Trigonal TiSn2NbSe8 from first principles

This crystal was built from TiSn2NbS8 (P3m1; itself made from SnS2 by substitution) by replacing S by Se.

Method
We optimised the atoms and lattice with plane-wave r2SCAN+D3(BJ) in our DFT code, keeping the symmetry. For comparison we relaxed it with the hybrid HSE06+D3(BJ) (our DFT code), rVV10 (our DFT code) and LDA (VASP).

Computing times, on virtual CPUs of a shared AMD EPYC server
Method | k-points | One run
r2SCAN+D3(BJ) (our DFT code) | 10×10×1 | 72 s on 1 CPU
rVV10 (our DFT code) | 10×10×1 | 50 s on 1 CPU
LDA (VASP) | 10×10×1 | not given
r2SCAN (our DFT code) | 10×10×1 | 52 s on 1 CPU
HSE06+D3(BJ) (our DFT code) | 10×10×1 | 91 s on 6 CPUs
PBEsol+DMFT (w2dynamics) | 10×10×2 | not given
One run is the wall time to compute the 12-atom cell from scratch, at fixed geometry with those k-points, plus any analysis of its bands, orbitals and charges, which differs between methods. DMFT's k-points and times are for primitive cells, which can have fewer atoms, and one run covers its bands and all the iterations of its loop.

HSE06+D3(BJ) (our DFT code): In tests on layered crystals, this functional made a layer's own lattice about 1% too small, and put the layers about 3% too close. HSE06+D3(BJ) tends to make a metal's bands too wide and its moments too large, so a GGA is often nearer to measurement. The density of states is a broadened average over interpolated bands, and can be 20% or more from the value at the Fermi level itself.

Properties
Property | r2SCAN+D3(BJ) | HSE06+D3(BJ) | rVV10 | LDA
Formation energy (eV/atom) | −0.747 | −0.725 | −0.571 | −0.623
Volume per atom (Å³) | 24.15 | 22.46 | 24.96 | 22.52
Bulk modulus (GPa) | 36 | n/a | 37 | n/a
Density of states within 0.4 eV of E_F (states/eV per atom) | 0.28 | 0.20 | 0.39 | 0.35
Shear modulus (GPa) | 23 | n/a | n/a | n/a

It has no band gap in r2SCAN+D3(BJ), and the states at the Fermi level are mainly Nb d and Ti d. It has none in HSE06+D3(BJ) either. BEEF-vdW in the program VASP disagrees on the volume per atom, giving 26.77 Å³. Dynamical mean-field theory (PBEsol+DMFT in w2dynamics; U = 3 eV and J = 0.48 eV on Nb d; U = 3.7 eV and J = 0.57 eV on Ti d; a static U of 3 eV on Se p) describes the paramagnet at 600 K. Such results depend on U and J, and some true Mott insulators stay metals. The paramagnet is a Fermi liquid. It has a mass enhancement of 1.2 and no large unscreened d moment.

Structure
The crystal is trigonal (P3m1). Its primitive cell in POSCAR format:
TiSn2NbSe8
1.0
3.6816 0 0
-1.8408 3.1884 0
0 0 24.6913
Se Ti Nb Sn
8 1 1 2
Direct
0.3333 0.6667 0.0706
0.6667 0.3333 0.1946
0.3333 0.6667 0.3129
0.6667 0.3333 0.4324
0.3333 0.6667 0.5589
0.6667 0.3333 0.68
0.3333 0.6667 0.8112
0.6667 0.3333 0.9394
0 0 0.2536
0 0 0.4956
0 0 0.005
0 0 0.7457